Relaxed structures: W3MoS2Se6

In W3MoS2Se6, one S atom in 6 was replaced by N, As or I. All runs used one cell of 36 atoms, in which the atoms and the lattice relaxed.

W3MoS2Se6 (P-6m2), relaxed in r2SCAN+D3(BJ):
{"group": "P-6m2", "cell": {"a": 3.263, "c": 25.814}, "sites": [["Mo", "1b", 0, 0, 0.5], ["S", "2g", 0, 0, 0.3139], ["Se", "2g", 0, 0, 0.1898], ["Se", "2h", "1/3", "2/3", 0.0649], ["Se", "2h", "1/3", "2/3", 0.4354], ["W", "1a", 0, 0, 0], ["W", "2h", "1/3", "2/3", 0.2551]]}

W3MoS2Se6 (P-6m2), relaxed in rVV10:
{"group": "P-6m2", "cell": {"a": 3.316, "c": 26.014}, "sites": [["Mo", "1b", 0, 0, 0.5], ["S", "2g", 0, 0, 0.3145], ["Se", "2g", 0, 0, 0.1893], ["Se", "2i", "2/3", "1/3", 0.0657], ["Se", "2i", "2/3", "1/3", 0.4346], ["W", "1a", 0, 0, 0], ["W", "2i", "2/3", "1/3", 0.2554]]}

W3MoS2Se6 (P-6m2), relaxed in HSE06+D3(BJ):
{"group": "P-6m2", "cell": {"a": 3.204, "c": 24.757}, "sites": [["Mo", "1b", 0, 0, 0.5], ["S", "2g", 0, 0, 0.3161], ["Se", "2g", 0, 0, 0.1865], ["Se", "2i", "2/3", "1/3", 0.0678], ["Se", "2i", "2/3", "1/3", 0.4328], ["W", "1a", 0, 0, 0], ["W", "2i", "2/3", "1/3", 0.2547]]}

N substituting for S in W3MoS2Se6 (P-6m2), 1 in 6, spin-polarized, relaxed in r2SCAN+D3(BJ):
{"group": "P31m", "cell": {"a": 5.639, "c": 25.69}, "sites": [["Mo", "1a", 0, 0, 0.5007], ["Mo", "2b", "1/3", "2/3", 0.5009], ["N", "1a", 0, 0, 0.7038], ["S", "1a", 0, 0, 0.3149], ["S", "2b", "1/3", "2/3", 0.3149], ["S", "2b", "1/3", "2/3", 0.683], ["Se", "1a", 0, 0, 0.1901], ["Se", "1a", 0, 0, 0.8126], ["Se", "2b", "1/3", "2/3", 0.1901], ["Se", "2b", "1/3", "2/3", 0.805], ["Se", "3c", 0, 0.666, 0.934], ["Se", "3c", 0, 0.6664, 0.4358], ["Se", "3c", 0, 0.6669, 0.0647], ["Se", "3c", 0, 0.6674, 0.5659], ["W", "1a", 0, 0, 0.9993], ["W", "2b", "1/3", "2/3", 0.9995], ["W", "3c", 0, 0.6667, 0.2558], ["W", "3c", 0, 0.6866, 0.741]]}

N substituting for S in W3MoS2Se6 (P-6m2), 1 in 6, spin-polarized, relaxed in rVV10:
{"group": "P31m", "cell": {"a": 5.729, "c": 25.904}, "sites": [["Mo", "1a", 0, 0, 0.5007], ["Mo", "2b", "1/3", "2/3", 0.501], ["N", "1a", 0, 0, 0.7037], ["S", "1a", 0, 0, 0.3154], ["S", "2b", "1/3", "2/3", 0.3154], ["S", "2b", "1/3", "2/3", 0.6825], ["Se", "1a", 0, 0, 0.1895], ["Se", "1a", 0, 0, 0.8133], ["Se", "2b", "1/3", "2/3", 0.1895], ["Se", "2b", "1/3", "2/3", 0.8055], ["Se", "3c", 0, 0.6659, 0.9332], ["Se", "3c", 0, 0.6664, 0.4352], ["Se", "3c", 0, 0.667, 0.0654], ["Se", "3c", 0, 0.6675, 0.5666], ["W", "1a", 0, 0, 0.9992], ["W", "2b", "1/3", "2/3", 0.9994], ["W", "3c", 0, 0.6667, 0.2561], ["W", "3c", 0, 0.6865, 0.7407]]}

As substituting for S in W3MoS2Se6 (P-6m2), 1 in 6, spin-polarized, relaxed in r2SCAN+D3(BJ):
{"group": "P31m", "cell": {"a": 5.673, "c": 25.619}, "sites": [["As", "1a", 0, 0, 0.679], ["Mo", "1a", 0, 0, 0.5011], ["Mo", "2b", "1/3", "2/3", 0.5012], ["S", "1a", 0, 0, 0.315], ["S", "2b", "1/3", "2/3", 0.315], ["S", "2b", "1/3", "2/3", 0.6852], ["Se", "1a", 0, 0, 0.1904], ["Se", "1a", 0, 0, 0.808], ["Se", "2b", "1/3", "2/3", 0.1904], ["Se", "2b", "1/3", "2/3", 0.8099], ["Se", "3c", 0, 0.6665, 0.4363], ["Se", "3c", 0, 0.6666, 0.065], ["Se", "3c", 0, 0.6668, 0.9344], ["Se", "3c", 0, 0.6673, 0.5661], ["W", "1a", 0, 0, 0.9998], ["W", "2b", "1/3", "2/3", 0.9997], ["W", "3c", 0, 0.6632, 0.7435], ["W", "3c", 0, 0.6667, 0.2561]]}

As substituting for S in W3MoS2Se6 (P-6m2), 1 in 6, spin-polarized, relaxed in rVV10:
{"group": "P31m", "cell": {"a": 5.764, "c": 25.88}, "sites": [["As", "1a", 0, 0, 0.6786], ["Mo", "1a", 0, 0, 0.5004], ["Mo", "2b", "1/3", "2/3", 0.5005], ["S", "1a", 0, 0, 0.3152], ["S", "2b", "1/3", "2/3", 0.3152], ["S", "2b", "1/3", "2/3", 0.6855], ["Se", "1a", 0, 0, 0.1897], ["Se", "1a", 0, 0, 0.8091], ["Se", "2b", "1/3", "2/3", 0.1897], ["Se", "2b", "1/3", "2/3", 0.8111], ["Se", "3c", 0, 0.6666, 0.435], ["Se", "3c", 0, 0.6666, 0.0659], ["Se", "3c", 0, 0.6668, 0.9341], ["Se", "3c", 0, 0.6672, 0.566], ["W", "1a", 0, 0, 0], ["W", "2b", "1/3", "2/3", 0], ["W", "3c", 0, 0.6632, 0.744], ["W", "3c", 0, 0.6667, 0.2561]]}

As substituting for S in W3MoS2Se6 (P-6m2), 1 in 6, spin-polarized, relaxed in HSE06+D3(BJ):
{"group": "P31m", "cell": {"a": 5.566, "c": 24.636}, "sites": [["As", "1a", 0, 0, 0.6768], ["Mo", "1a", 0, 0, 0.5016], ["Mo", "2b", "1/3", "2/3", 0.5019], ["S", "1a", 0, 0, 0.3168], ["S", "2b", "1/3", "2/3", 0.3168], ["S", "2b", "1/3", "2/3", 0.6832], ["Se", "1a", 0, 0, 0.1867], ["Se", "1a", 0, 0, 0.8113], ["Se", "2b", "1/3", "2/3", 0.1867], ["Se", "2b", "1/3", "2/3", 0.8132], ["Se", "3c", 0, 0.6662, 0.4343], ["Se", "3c", 0, 0.6666, 0.0676], ["Se", "3c", 0, 0.6669, 0.9315], ["Se", "3c", 0, 0.6681, 0.569], ["W", "1a", 0, 0, 0.9996], ["W", "2b", "1/3", "2/3", 0.9995], ["W", "3c", 0, 0.663, 0.744], ["W", "3c", 0, 0.6667, 0.2552]]}

I substituting for S in W3MoS2Se6 (P-6m2), 1 in 6, relaxed in r2SCAN+D3(BJ):
{"group": "P31m", "cell": {"a": 5.671, "c": 26.128}, "sites": [["I", "1a", 0, 0, 0.6764], ["Mo", "1a", 0, 0, 0.4955], ["Mo", "2b", "1/3", "2/3", 0.4952], ["S", "1a", 0, 0, 0.3118], ["S", "2b", "1/3", "2/3", 0.3118], ["S", "2b", "1/3", "2/3", 0.6909], ["Se", "1a", 0, 0, 0.1895], ["Se", "1a", 0, 0, 0.8104], ["Se", "2b", "1/3", "2/3", 0.1895], ["Se", "2b", "1/3", "2/3", 0.8177], ["Se", "3c", 0, 0.665, 0.5591], ["Se", "3c", 0, 0.6664, 0.0663], ["Se", "3c", 0, 0.6669, 0.4315], ["Se", "3c", 0, 0.6672, 0.9382], ["W", "1a", 0, 0, 0.0024], ["W", "2b", "1/3", "2/3", 0.0023], ["W", "3c", 0, 0.6414, 0.7508], ["W", "3c", 0, 0.6665, 0.2539]]}

I substituting for S in W3MoS2Se6 (P-6m2), 1 in 6, relaxed in rVV10:
{"group": "P31m", "cell": {"a": 5.761, "c": 26.355}, "sites": [["I", "1a", 0, 0, 0.6756], ["Mo", "1a", 0, 0, 0.4953], ["Mo", "2b", "1/3", "2/3", 0.495], ["S", "1a", 0, 0, 0.3123], ["S", "2b", "1/3", "2/3", 0.3123], ["S", "2b", "1/3", "2/3", 0.6904], ["Se", "1a", 0, 0, 0.1889], ["Se", "1a", 0, 0, 0.8107], ["Se", "2b", "1/3", "2/3", 0.1889], ["Se", "2b", "1/3", "2/3", 0.8185], ["Se", "3c", 0, 0.6649, 0.5595], ["Se", "3c", 0, 0.6664, 0.0672], ["Se", "3c", 0, 0.6669, 0.4306], ["Se", "3c", 0, 0.6673, 0.9377], ["W", "1a", 0, 0, 0.0026], ["W", "2b", "1/3", "2/3", 0.0024], ["W", "3c", 0, 0.6399, 0.7508], ["W", "3c", 0, 0.6665, 0.2541]]}

I substituting for S in W3MoS2Se6 (P-6m2), 1 in 6, relaxed in r2SCAN+rVV10:
{"group": "P31m", "cell": {"a": 5.676, "c": 26.287}, "sites": [["I", "1a", 0, 0, 0.6767], ["Mo", "1a", 0, 0, 0.4955], ["Mo", "2b", "1/3", "2/3", 0.4952], ["S", "1a", 0, 0, 0.3114], ["S", "2b", "1/3", "2/3", 0.3114], ["S", "2b", "1/3", "2/3", 0.6913], ["Se", "1a", 0, 0, 0.1897], ["Se", "1a", 0, 0, 0.8102], ["Se", "2b", "1/3", "2/3", 0.1897], ["Se", "2b", "1/3", "2/3", 0.8174], ["Se", "3c", 0, 0.6651, 0.5588], ["Se", "3c", 0, 0.6664, 0.066], ["Se", "3c", 0, 0.6669, 0.4318], ["Se", "3c", 0, 0.6671, 0.9386], ["W", "1a", 0, 0, 0.0024], ["W", "2b", "1/3", "2/3", 0.0023], ["W", "3c", 0, 0.6415, 0.7509], ["W", "3c", 0, 0.6666, 0.2538]]}
